Ta5VN6 (Cm)

This crystal was modelled from Ta5NbN6 (Cm; itself made from TaN by substitution) by replacing Nb by V.

The DFT code relaxed the cell in PBEsol, with the DFT code's soft PAW datasets, plane waves to 420 eV, Gaussian smearing of 0.1 eV. A copy was also relaxed with the machine-learned potential PET-OMAD-S.

Computing times, on virtual CPUs of a shared Intel Xeon (Granite Rapids) server
Method | k-points | One run
PBEsol | 6×6×6 | 2.4 min on 1 CPU
r2SCAN | 6×6×6 | 1.7 min on 1 CPU
PET-OMAD-S | n/a | under 1 s on 1 CPU
One run is the wall time to compute the 12-atom cell from scratch, at fixed geometry with those k-points, plus any analysis of its bands, orbitals and charges, which differs between methods.

The density of states is a broadened average over interpolated bands, and can be 20% or more from the value at the Fermi level itself. The orbitals' densities at the program's own Fermi level add up to more than the PBEsol density of states. Two such values in three are over 10% too low, and some by half.

The crystal is monoclinic (Cm). Its primitive cell in POSCAR format:
Ta5VN6
1.0
5.1384 -2.8533 -0.0005
5.1384 2.8533 -0.0005
-2.5706 0 4.4517
N V Ta
6 1 5
Direct
0.2985 0.8053 0.9965
0.1915 0.7012 0.3961
0.5046 0.9988 0.6074
0.8053 0.2985 0.9965
0.7012 0.1915 0.3961
0.9988 0.5046 0.6074
0.9169 0.9169 0.666
0.4996 0.0004 0.0001
0.5849 0.5849 0.3373
0.4166 0.4166 0.6669
0.0004 0.4996 0.0001
0.0818 0.0818 0.3294

Formation energy (eV/atom): PBEsol gives −1.294, PET-OMAD-S gives −1.276
Volume per atom (Å³): PBEsol gives 10.88, PET-OMAD-S gives 10.90
Bulk modulus (GPa): PET-OMAD-S gives 295
Density of states within 0.4 eV of E_F (states/eV per atom): PBEsol gives 0.16

It has no band gap in PBEsol, and the states at the Fermi level are mainly Ta d and V d.

At 0 K, PET-OMAD-S finds no imaginary vibration in a supercell of 24 atoms.